Relaxed structures: AlCu

In AlCu, every Cu atom was replaced by Ni or Rh. Each began in the structure of AlCu, and the atoms and the lattice relaxed within its symmetry.

AlNi (P4/mmm), held on the lattice of AlCu, spin-polarized, relaxed in PBEsol:
{"group": "P4/mmm", "cell": {"a": 2.842, "c": 3.212}, "sites": [["Al", "1a", 0, 0, 0], ["Ni", "1d", 0.5, 0.5, 0.5]]}
